Relaxed structures: TaWMoRu

In TaWMoRu, one Ru atom in 8 was replaced by Pt or Au. All runs used one cell of 32 atoms, in which the atoms and the lattice relaxed.

Pt substituting for Ru in TaWMoRu (F-43m), 1 in 8, relaxed in PBEsol (Quantum ESPRESSO):
{"group": "F-43m", "cell": {"a": 12.555}, "sites": [["Mo", "4c", 0.25, 0.25, 0.25], ["Mo", "4d", 0.25, 0.25, 0.75], ["Mo", "24f", 0, 0, 0.2485], ["Pt", "4a", 0, 0, 0], ["Ru", "4b", 0, 0, 0.5], ["Ru", "24g", 0.0027, 0.25, 0.25], ["Ta", "16e", 0.1253, 0.1253, 0.6253], ["Ta", "16e", 0.126, 0.126, 0.126], ["W", "16e", 0.1237, 0.1237, 0.3763], ["W", "16e", 0.1286, 0.1286, 0.8714]]}

Au substituting for Ru in TaWMoRu (F-43m), 1 in 8, relaxed in PBEsol (Quantum ESPRESSO):
{"group": "F-43m", "cell": {"a": 12.571}, "sites": [["Au", "4a", 0, 0, 0], ["Mo", "4c", 0.25, 0.25, 0.25], ["Mo", "4d", 0.25, 0.25, 0.75], ["Mo", "24f", 0, 0, 0.2492], ["Ru", "4b", 0, 0, 0.5], ["Ru", "24g", 0.0026, 0.25, 0.25], ["Ta", "16e", 0.1253, 0.1253, 0.6253], ["Ta", "16e", 0.1267, 0.1267, 0.1267], ["W", "16e", 0.1234, 0.1234, 0.3766], ["W", "16e", 0.1286, 0.1286, 0.8714]]}
